Relaxed structures: Pd6BiAs

In Pd6BiAs, a fraction x of the Bi atoms was replaced by Sn. Every composition used one cell of 16 atoms with 2 of these sites, and the atoms and the lattice relaxed.

Pd6BiAs (C2/m), relaxed in PBEsol (VASP):
{"group": "C2/m", "cell": {"a": 7.767, "b": 4.507, "c": 7.73, "beta": 109.4}, "sites": [["As", "2d", 0, 0.5, 0.5], ["Bi", "2a", 0, 0, 0], ["Pd", "4i", 0.113, 0.5, 0.8398], ["Pd", "4i", 0.134, 0, 0.4001], ["Pd", "4i", 0.2447, 0.5, 0.2318]]}

Pd6SnAs (C2/m), relaxed in PBEsol (VASP):
{"group": "C2/m", "cell": {"a": 7.679, "b": 4.443, "c": 7.611, "beta": 109.73}, "sites": [["As", "2d", 0, 0.5, 0.5], ["Pd", "4i", 0.116, 0.5, 0.8486], ["Pd", "4i", 0.1319, 0, 0.393], ["Pd", "4i", 0.2439, 0.5, 0.2301], ["Sn", "2a", 0, 0, 0]]}
